Relaxed structures: KSnSb

In KSnSb, every Sb atom was replaced by P, As or Bi. Each began in the structure of KSnSb, and the atoms and the lattice relaxed within its symmetry.

KSnSb (P63mc), relaxed in LDA (GPAW):
{"group": "P6_3mc", "cell": {"a": 4.319, "c": 12.56}, "sites": [["K", "2b", "1/3", "2/3", 0.0011], ["Sb", "2b", "1/3", "2/3", 0.3134], ["Sn", "2a", 0, 0, 0.201]]}

KSnP (P63mc), relaxed in r2SCAN (VASP):
{"group": "P6_3mc", "cell": {"a": 4.007, "c": 12.766}, "sites": [["K", "2b", "1/3", "2/3", 0.9885], ["P", "2b", "1/3", "2/3", 0.3129], ["Sn", "2a", 0, 0, 0.2141]]}

KSnAs (P63mc), relaxed in r2SCAN (VASP):
{"group": "P6_3mc", "cell": {"a": 4.142, "c": 12.797}, "sites": [["As", "2b", "1/3", "2/3", 0.3135], ["K", "2b", "1/3", "2/3", 0.9915], ["Sn", "2a", 0, 0, 0.2106]]}

KSnBi (P63mc), relaxed in r2SCAN (VASP) (doubtful):
{"group": "P6_3mc", "cell": {"a": 4.537, "c": 13.056}, "sites": [["Bi", "2b", "1/3", "2/3", 0.3117], ["K", "2b", "1/3", "2/3", 0.0041], ["Sn", "2a", 0, 0, 0.1997]]}

KSnBi (P63mc), relaxed in LDA (GPAW):
{"group": "P6_3mc", "cell": {"a": 4.439, "c": 12.526}, "sites": [["Bi", "2b", "1/3", "2/3", 0.314], ["K", "2b", "1/3", "2/3", 0.0037], ["Sn", "2a", 0, 0, 0.1978]]}

KSnAs (P63mc), held on the lattice of KSnSb, relaxed in r2SCAN (VASP):
{"group": "P6_3mc", "cell": {"a": 4.416, "c": 13.095}, "sites": [["As", "2b", "1/3", "2/3", 0.3124], ["K", "2b", "1/3", "2/3", 0.9871], ["Sn", "2a", 0, 0, 0.216]]}

KSnAs (P63mc), held on the lattice of KSnSb, relaxed in PBEsol (VASP):
{"group": "P6_3mc", "cell": {"a": 4.378, "c": 12.969}, "sites": [["As", "2b", "1/3", "2/3", 0.3129], ["K", "2b", "1/3", "2/3", 0.9872], ["Sn", "2a", 0, 0, 0.2154]]}

KSnAs (P63mc), held on the lattice of KSnSb, relaxed in LDA (GPAW):
{"group": "P6_3mc", "cell": {"a": 4.318, "c": 12.569}, "sites": [["As", "2b", "1/3", "2/3", 0.3136], ["K", "2b", "1/3", "2/3", 0.9883], ["Sn", "2a", 0, 0, 0.2136]]}
